Relaxed structures from a DFT study of interstitial Al in LiNbO3 (R3c)

They can include metastable forms and reference structures, such as a clean host or a free molecule. Learned potentials proposed many of the starting structures, and made any amorphous part.

A periodic cell (AlLi16Nb16O48, charge +2, net moment 1 μB), relaxed in HSE06:
81
Lattice="-5.1376 -8.8986 0 -10.2753 0 0 -5.1376 -2.9662 -9.2559" pbc="T T T"
Nb -7.83 -4.551 -8.817
Nb -10.302 -6.048 -8.686
Nb -15.274 -5.939 -8.682
Nb -12.887 -10.298 -8.618
Nb -18.001 -10.385 -8.546
O -6.853 -5.956 -7.77
O -14.48 -10.617 -7.709
O -9.378 -10.627 -7.698
O -12.192 -8.9 -7.671
O -17.372 -8.84 -7.706
O -14.423 -7.251 -7.712
O -9.254 -7.236 -7.715
O -11.922 -6.189 -7.696
O -14.806 -4.425 -7.721
O -9.499 -4.407 -7.658
O -6.875 -2.985 -7.739
O -11.835 -2.795 -7.691
Li -15.417 -8.896 -6.988
Li -10.262 -8.925 -6.976
Li -12.807 -4.467 -7.01
Li -7.724 -4.358 -6.369
Nb -12.819 -7.39 -6.251
Nb -7.725 -7.406 -6.253
Nb -5.14 -2.989 -6.262
Nb -10.281 -2.963 -6.24
O -10.919 -10.356 -5.416
O -16.044 -10.324 -5.408
O -13.852 -8.715 -5.4
O -8.719 -8.714 -5.405
O -16.353 -7.606 -5.421
O -11.206 -7.636 -5.362
O -13.487 -5.889 -5.378
O -11.284 -4.292 -5.411
O -13.806 -3.207 -5.397
O -8.324 -5.89 -5.335
O -6.158 -4.258 -5.316
O -8.68 -3.176 -5.275
Li -17.982 -10.391 -4.858
Li -12.857 -10.364 -4.727
Li -15.419 -5.93 -4.704
Li -10.263 -5.933 -4.708
Nb -15.396 -8.904 -3.976
Nb -10.255 -8.913 -3.956
Nb -12.854 -4.473 -3.957
Nb -7.703 -4.454 -3.814
O -11.906 -9.142 -3.059
O -6.764 -9.131 -3.112
O -14.788 -7.373 -3.068
O -9.647 -7.411 -3.055
O -11.836 -5.775 -3.056
O -4.192 -4.687 -3.058
O -12.199 -2.93 -3.144
O -9.265 -1.293 -3.069
O -4.083 -1.319 -3.127
O -6.725 -5.807 -3.01
O -9.354 -4.667 -2.996
O -7.033 -2.95 -2.981
Li -7.71 -7.51 -2.366
Li -12.855 -7.413 -2.371
Li -5.042 -2.963 -2.411
Li -10.31 -2.934 -2.411
Al -2.515 -1.514 -2.171
Nb -5.14 -6.005 -1.65
Nb -7.66 -1.421 -1.663
Nb -10.334 -5.956 -1.648
O -3.553 -2.779 -0.854
O -11.314 -7.26 -0.754
O -5.792 -4.45 -0.752
O -8.742 -2.788 -0.776
O -11.356 -1.742 -0.779
O -8.317 -9.033 -0.742
O -13.487 -8.868 -0.749
O -6.148 -7.288 -0.734
O -13.796 -6.182 -0.744
O -8.651 -6.22 -0.739
O -10.921 -4.465 -0.714
O -6.083 -1.674 -0.705
Li -15.42 -8.937 -0.175
Li -12.847 -4.559 -0.15
Li -10.349 -8.844 -0.079
Li -7.7 -4.45 -0.075

A periodic cell (AlLi16Nb16O48, charge +3), relaxed in DD-RSH-CAM:
81
Lattice="-5.1376 -8.8986 0 -10.2753 0 0 -5.1376 -2.9662 -9.2559" pbc="T T T"
Li -5.152 -3.004 -9.216
Li -10.264 -2.974 -8.819
Nb -17.96 -10.436 -8.535
Nb -12.871 -10.414 -8.529
Nb -15.432 -6.003 -8.547
Nb -10.283 -5.972 -8.498
O -9.317 -10.693 -7.701
O -17.37 -8.922 -7.667
O -12.258 -8.904 -7.676
O -9.292 -7.283 -7.678
O -11.918 -6.195 -7.688
O -6.78 -6.245 -7.673
O -14.824 -4.48 -7.685
O -6.707 -2.823 -7.711
O -14.467 -10.674 -7.602
O -14.422 -7.276 -7.644
O -9.668 -4.462 -7.628
O -11.812 -2.816 -7.626
Li -10.295 -8.997 -7.123
Li -15.434 -8.966 -6.994
Li -12.855 -4.46 -6.983
Li -7.685 -4.494 -6.989
Nb -12.92 -7.434 -6.251
Nb -5.144 -3.055 -6.269
Nb -7.706 -7.465 -6.246
Nb -10.265 -3.01 -6.138
O -10.932 -10.403 -5.432
O -8.716 -8.793 -5.365
O -11.248 -7.688 -5.37
O -6.173 -4.329 -5.392
O -13.807 -3.253 -5.379
O -16.026 -10.383 -5.299
O -13.88 -8.729 -5.333
O -16.381 -7.72 -5.333
O -8.308 -5.966 -5.338
O -13.483 -5.941 -5.325
O -11.305 -4.296 -5.296
O -8.653 -3.236 -5.268
Li -15.453 -5.98 -4.71
Li -10.287 -5.961 -4.65
Li -12.849 -1.564 -4.726
Li -7.712 -1.512 -4.716
Nb -10.341 -8.942 -4.136
Nb -15.431 -8.925 -3.941
Nb -12.852 -4.465 -3.915
Nb -7.671 -4.541 -3.922
O -11.887 -9.202 -3.06
O -6.682 -5.831 -3.064
O -12.244 -2.948 -3.059
O -9.243 -1.341 -3.055
O -6.788 -9.183 -3.027
O -9.726 -7.556 -3.012
O -14.806 -7.384 -3.05
O -11.882 -5.757 -3.015
O -9.294 -4.784 -3.033
O -4.273 -4.482 -2.991
O -6.864 -3.064 -2.981
O -4.336 -1.471 -2.977
Li -12.819 -7.461 -2.404
Li -7.752 -7.433 -2.381
Li -10.285 -3.073 -2.373
Al -5.143 -3 -2.164
Li -10.307 -8.954 -1.656
Nb -10.279 -5.986 -1.604
Nb -5.126 -6.046 -1.619
Nb -7.805 -1.511 -1.648
Nb -2.542 -1.483 -1.637
O -5.723 -4.363 -0.863
O -3.693 -2.84 -0.868
O -6.019 -1.783 -0.873
O -8.442 -8.928 -0.75
O -8.749 -2.831 -0.756
O -13.444 -8.944 -0.711
O -11.232 -7.373 -0.743
O -6.156 -7.241 -0.709
O -13.789 -6.23 -0.738
O -8.664 -6.23 -0.732
O -10.896 -4.488 -0.724
O -11.29 -1.77 -0.691
Li -12.867 -4.5 -0.085
Li -7.693 -4.497 -0.109

A periodic cell (AlLi16Nb16O48, charge +2, net moment 1 μB), relaxed in DD-RSH-CAM:
81
Lattice="-5.1376 -8.8986 0 -10.2753 0 0 -5.1376 -2.9662 -9.2559" pbc="T T T"
Nb -7.732 -4.481 -8.814
Nb -15.274 -5.952 -8.654
Nb -17.995 -10.395 -8.562
Nb -12.912 -10.281 -8.637
Nb -10.361 -6.071 -8.64
O -6.818 -6.044 -7.794
O -9.528 -4.457 -7.778
O -6.821 -2.913 -7.763
O -9.351 -10.65 -7.707
O -14.469 -10.62 -7.699
O -17.4 -8.853 -7.716
O -12.222 -8.873 -7.69
O -14.405 -7.249 -7.697
O -9.294 -7.234 -7.688
O -11.937 -6.173 -7.701
O -14.814 -4.437 -7.705
O -11.817 -2.784 -7.707
Li -10.284 -8.958 -6.958
Li -15.447 -8.892 -6.97
Li -12.814 -4.443 -6.969
Li -7.7 -4.401 -6.373
Nb -7.725 -7.417 -6.272
Nb -10.282 -2.96 -6.262
Nb -5.129 -2.989 -6.267
Nb -12.848 -7.427 -6.227
O -16.032 -10.359 -5.396
O -10.887 -10.359 -5.428
O -13.867 -8.72 -5.383
O -8.723 -8.703 -5.398
O -16.368 -7.657 -5.427
O -11.23 -7.662 -5.367
O -13.457 -5.903 -5.372
O -11.291 -4.267 -5.426
O -13.803 -3.215 -5.394
O -8.295 -5.904 -5.349
O -6.16 -4.242 -5.335
O -8.682 -3.219 -5.333
Li -17.985 -10.397 -4.831
Li -12.856 -10.396 -4.718
Li -15.43 -5.938 -4.708
Li -10.262 -5.937 -4.71
Nb -15.423 -8.914 -3.961
Nb -10.253 -8.916 -3.959
Nb -12.851 -4.457 -3.953
Nb -7.707 -4.459 -3.828
O -11.9 -9.173 -3.065
O -6.77 -9.15 -3.101
O -14.819 -7.376 -3.066
O -9.67 -7.416 -3.068
O -11.825 -5.749 -3.06
O -4.173 -4.687 -3.063
O -12.244 -2.923 -3.107
O -9.287 -1.286 -3.076
O -4.093 -1.298 -3.097
O -6.707 -5.774 -3.014
O -9.344 -4.688 -3.019
O -7.079 -2.947 -3.006
Li -7.715 -7.498 -2.355
Li -12.849 -7.415 -2.361
Li -10.332 -2.935 -2.374
Li -5.03 -2.951 -2.35
Al -2.544 -1.494 -2.135
Nb -10.335 -5.952 -1.658
Nb -5.119 -5.999 -1.659
Nb -7.676 -1.433 -1.668
O -13.472 -8.856 -0.768
O -11.307 -7.251 -0.763
O -13.784 -6.181 -0.76
O -8.651 -6.208 -0.76
O -5.752 -4.416 -0.759
O -8.759 -2.782 -0.773
O -11.325 -1.744 -0.764
O -8.267 -8.941 -0.737
O -6.127 -7.231 -0.733
O -10.892 -4.468 -0.732
O -3.57 -2.722 -0.748
O -6.129 -1.71 -0.72
Li -15.398 -8.896 -0.177
Li -10.345 -8.888 -0.103
Li -12.827 -4.54 -0.134
Li -7.697 -4.449 -0.096

A periodic cell (AlLi16Nb16O48, charge +1), relaxed in DD-RSH-CAM:
81
Lattice="-5.1376 -8.8986 0 -10.2753 0 0 -5.1376 -2.9662 -9.2559" pbc="T T T"
Nb -7.927 -4.605 -8.801
Nb -10.182 -5.99 -8.729
Nb -15.307 -5.914 -8.692
Nb -12.884 -10.336 -8.589
Nb -18.011 -10.383 -8.547
O -6.864 -5.954 -7.785
O -14.485 -10.611 -7.705
O -9.372 -10.631 -7.692
O -17.39 -8.85 -7.708
O -12.212 -8.928 -7.661
O -14.442 -7.207 -7.722
O -9.236 -7.236 -7.722
O -14.829 -4.416 -7.729
O -6.889 -2.981 -7.722
O -11.844 -2.774 -7.684
O -11.923 -6.223 -7.648
O -9.524 -4.359 -7.592
Li -15.397 -8.876 -6.974
Li -10.267 -8.909 -6.984
Li -12.781 -4.488 -7.025
Li -7.733 -4.305 -6.365
Nb -7.741 -7.395 -6.263
Nb -12.777 -7.336 -6.3
Nb -5.138 -2.99 -6.267
Nb -10.282 -2.964 -6.23
O -10.897 -10.362 -5.41
O -16.032 -10.316 -5.412
O -13.88 -8.668 -5.412
O -8.724 -8.69 -5.402
O -16.384 -7.602 -5.427
O -13.466 -5.879 -5.366
O -11.29 -4.27 -5.399
O -13.827 -3.215 -5.393
O -11.219 -7.659 -5.35
O -8.316 -5.876 -5.344
O -6.17 -4.24 -5.316
O -8.693 -3.169 -5.25
Li -17.968 -10.384 -4.834
Li -12.869 -10.319 -4.749
Li -15.409 -5.937 -4.701
Li -10.267 -5.938 -4.717
Nb -15.368 -8.895 -4.004
Nb -10.246 -8.919 -3.957
Nb -12.855 -4.489 -3.958
Nb -7.702 -4.454 -3.812
O -12.204 -2.94 -3.168
O -6.73 -9.16 -3.115
O -14.812 -7.373 -3.074
O -9.66 -7.42 -3.053
O -4.179 -4.707 -3.061
O -9.238 -1.268 -3.079
O -4.056 -1.296 -3.13
O -11.879 -9.167 -3.048
O -11.827 -5.761 -3.05
O -6.723 -5.797 -3.015
O -9.337 -4.685 -2.99
O -7.046 -2.966 -2.966
Li -7.692 -7.542 -2.363
Li -12.867 -7.405 -2.376
Li -5.018 -2.978 -2.417
Li -10.311 -2.923 -2.424
Al -2.481 -1.538 -2.169
Nb -7.663 -1.432 -1.658
Nb -10.311 -5.965 -1.635
Nb -5.165 -5.995 -1.634
O -3.537 -2.818 -0.925
O -11.323 -7.246 -0.753
O -5.772 -4.471 -0.766
O -8.756 -2.763 -0.772
O -11.383 -1.782 -0.784
O -8.33 -9.074 -0.705
O -13.474 -8.881 -0.748
O -6.171 -7.292 -0.737
O -8.665 -6.257 -0.73
O -13.813 -6.211 -0.749
O -10.901 -4.483 -0.714
O -6.088 -1.677 -0.704
Li -15.457 -8.958 -0.213
Li -12.841 -4.596 -0.186
Li -10.37 -8.826 -0.063
Li -7.655 -4.413 -0.03

A periodic cell (AlLi16Nb16O48, charge +2, net moment 1 μB), relaxed in DD-RSH-CAM:
81
Lattice="-5.1376 -8.8986 0 -10.2753 0 0 -5.1376 -2.9662 -9.2559" pbc="T T T"
Li -5.155 -3.004 -9.221
Li -10.234 -2.989 -8.823
Nb -15.442 -5.997 -8.555
Nb -17.96 -10.431 -8.533
Nb -12.871 -10.428 -8.541
Nb -10.257 -5.993 -8.522
O -9.316 -10.696 -7.695
O -17.356 -8.933 -7.652
O -12.261 -8.899 -7.69
O -14.428 -7.271 -7.653
O -9.28 -7.298 -7.67
O -11.914 -6.196 -7.724
O -6.785 -6.245 -7.671
O -14.828 -4.476 -7.682
O -6.709 -2.824 -7.7
O -14.467 -10.671 -7.603
O -9.664 -4.473 -7.637
O -11.813 -2.834 -7.649
Li -10.313 -9.002 -7.138
Li -15.415 -8.968 -6.99
Li -12.848 -4.484 -6.988
Li -7.69 -4.497 -6.979
Nb -12.9 -7.433 -6.276
Nb -5.14 -3.054 -6.263
Nb -7.708 -7.475 -6.24
Nb -10.278 -3.022 -6.156
O -10.932 -10.401 -5.427
O -8.708 -8.8 -5.353
O -11.219 -7.681 -5.384
O -13.476 -5.93 -5.35
O -6.169 -4.328 -5.384
O -13.81 -3.241 -5.374
O -16.064 -10.416 -5.328
O -13.823 -8.716 -5.343
O -16.368 -7.72 -5.341
O -8.308 -5.974 -5.339
O -11.311 -4.316 -5.301
O -8.66 -3.242 -5.28
Li -15.432 -6.001 -4.679
Li -12.848 -1.562 -4.705
Li -7.721 -1.517 -4.723
Li -10.286 -5.954 -4.647
Nb -10.348 -8.937 -4.132
Nb -15.417 -8.965 -4.004
Nb -12.85 -4.475 -3.921
Nb -7.675 -4.535 -3.917
O -11.885 -9.185 -3.066
O -9.226 -1.363 -3.066
O -6.878 -9.176 -2.972
O -9.725 -7.554 -3.009
O -14.793 -7.288 -3.016
O -11.882 -5.77 -3.016
O -6.718 -5.818 -3.046
O -9.31 -4.778 -3.038
O -4.272 -4.478 -2.995
O -6.87 -3.057 -2.987
O -12.249 -2.969 -3.049
O -4.349 -1.466 -2.972
Li -12.853 -7.452 -2.414
Li -7.754 -7.445 -2.365
Li -10.293 -3.06 -2.372
Al -5.139 -3.008 -2.148
Nb -7.818 -1.509 -1.652
Nb -2.516 -1.425 -1.685
Li -10.319 -8.962 -1.648
Nb -5.097 -6.093 -1.645
Nb -10.28 -5.983 -1.606
O -5.722 -4.354 -0.871
O -3.713 -2.825 -0.855
O -6.038 -1.761 -0.881
O -8.749 -2.831 -0.755
O -13.458 -8.939 -0.718
O -8.47 -8.917 -0.708
O -11.239 -7.367 -0.745
O -6.16 -7.252 -0.699
O -13.779 -6.215 -0.698
O -8.67 -6.219 -0.736
O -10.908 -4.485 -0.725
O -11.283 -1.774 -0.692
Li -12.88 -4.472 -0.113
Li -7.657 -4.499 -0.101
